Crystal record: Ti4AlC2Bi (P-6m2)

This crystal was modelled from Ti4AlC2Sb (P-6m2; itself made from Hf2PbC by substitution) by replacing Sb by Bi.

How was it computed?
PBEsol: plane-wave DFT (VASP), gave the structure
PET-MAD-S 1.6: machine-learned potential, relaxed for itself

Computing times, on virtual CPUs of a shared server
Method | k-points | One run
PBEsol (VASP) | 13×13×3 | 3.4 min on 1 CPU
r2SCAN (VASP) | 13×13×3 | 4.5 min on 1 CPU
PET-MAD-S 1.6 | n/a | under 1 s on 1 CPU
One run is the wall time to compute the 8-atom cell from scratch, at fixed geometry with those k-points, plus any analysis of its bands, orbitals and charges, which differs between methods.

The density of states is a broadened average over interpolated bands, and can be 20% or more from the value at the Fermi level itself. The formation energy's elemental references include diamond-cubic C.

What does the calculation predict?
Formation energy (eV/atom): PBEsol gives −0.664, PET-MAD-S 1.6 gives −0.714
Volume per atom (Å³): PBEsol gives 14.58, PET-MAD-S 1.6 gives 14.96
Bulk modulus (GPa): PET-MAD-S 1.6 gives 126
Density of states at E_F (states/eV per atom): PBEsol gives 0.44

It has no band gap in PBEsol, and the states at the Fermi level are mainly Ti d.

What is known of its stability?
At 0 K, PET-MAD-S 1.6 finds no imaginary vibration in a supercell of 32 atoms.

Where are the atoms?
The crystal is hexagonal (P-6m2). Its primitive cell in JSON:
{"lattice_angstrom": [[3.1486, 0.0, 0.0], [-1.5743, 2.7267, 0.0], [0.0, 0.0, 13.5854]], "species": ["C", "C", "Al", "Ti", "Ti", "Ti", "Ti", "Bi"], "fractional": [[0.0, 0.0, 0.7539], [0.0, 0.0, 0.2461], [0.6667, 0.3333, 0.0], [0.6667, 0.3333, 0.6746], [0.3333, 0.6667, 0.8356], [0.3333, 0.6667, 0.1644], [0.6667, 0.3333, 0.3254], [0.3333, 0.6667, 0.5]]}